Relaxed structures: TiPdSi2

In TiPdSi2, one Si atom in 16 (next to 4 Pd, 4 Si and 3 Ti) was replaced by Al or Ge. All runs used one cell of 32 atoms, in which the atoms and the lattice relaxed.

Al substituting for Si (next to 4 Pd, 4 Si and 3 Ti) in TiPdSi2 (Pmn21), 1 in 16, relaxed in PBEsol (VASP):
32
Lattice="7.8348 0 0 -3.9174 -5.7271 -5.0552 3.9174 5.722 -5.0494" pbc="T T T"
Si 1.959 -1.156 -8.317
Si 5.876 -1.244 -8.305
Ti 3.979 0.464 -8.253
Ti 7.773 0.464 -8.253
Pd -1.959 -3.439 -6.943
Pd 1.959 -3.419 -6.876
Pd 5.876 2.311 -6.888
Si 0.002 -1.871 -6.846
Si 3.915 -1.871 -6.846
Pd 1.959 2.313 -6.847
Si -0.001 -4.53 -5.767
Si 3.918 -4.53 -5.767
Ti 1.959 -0.481 -5.773
Si 3.929 1.191 -5.774
Si 7.824 1.191 -5.774
Ti 5.876 -0.518 -5.742
Pd 0.073 -2.271 -4.368
Pd 3.844 -2.271 -4.368
Pd 3.918 3.411 -4.366
Pd 7.835 3.411 -4.366
Si 1.959 -3.896 -4.326
Al -1.959 -3.796 -4.31
Si 1.959 1.796 -4.32
Si 5.876 1.865 -4.321
Si 5.876 -1.257 -3.265
Si 1.959 -1.129 -3.247
Ti 3.968 0.498 -3.222
Ti 7.784 0.498 -3.222
Si 0.003 -1.852 -1.805
Si 3.914 -1.852 -1.805
Ti 1.959 -0.51 -0.704
Ti 5.876 -0.502 -0.7

Ge substituting for Si (next to 4 Pd, 4 Si and 3 Ti) in TiPdSi2 (Pmn21), 1 in 16, relaxed in PBEsol (VASP):
32
Lattice="7.8334 0 0 -3.9167 -5.7443 -5.0541 3.9167 5.7415 -5.0509" pbc="T T T"
Si 1.958 -1.204 -8.307
Si 5.875 -1.238 -8.303
Ti 3.958 0.477 -8.263
Ti 7.792 0.477 -8.263
Pd -1.958 -3.44 -6.927
Pd 1.958 -3.42 -6.914
Pd 5.875 2.322 -6.898
Si -0.003 -1.856 -6.848
Si 3.92 -1.856 -6.848
Pd 1.958 2.33 -6.797
Si 0.015 -4.538 -5.798
Si 3.902 -4.538 -5.798
Ti 1.958 -0.493 -5.75
Si 3.927 1.199 -5.773
Si 7.823 1.199 -5.773
Ti 5.875 -0.494 -5.748
Pd 0.03 -2.287 -4.376
Pd 3.887 -2.287 -4.376
Pd 3.916 3.427 -4.373
Pd 7.834 3.427 -4.373
Ge -1.958 -3.923 -4.256
Si 1.958 -3.884 -4.33
Si 1.958 1.822 -4.308
Si 5.875 1.862 -4.334
Si 1.958 -1.186 -3.253
Si 5.875 -1.217 -3.25
Ti 3.941 0.491 -3.225
Ti 7.809 0.491 -3.225
Si 0.003 -1.841 -1.802
Si 3.914 -1.841 -1.802
Ti 1.958 -0.506 -0.705
Ti 5.875 -0.491 -0.691
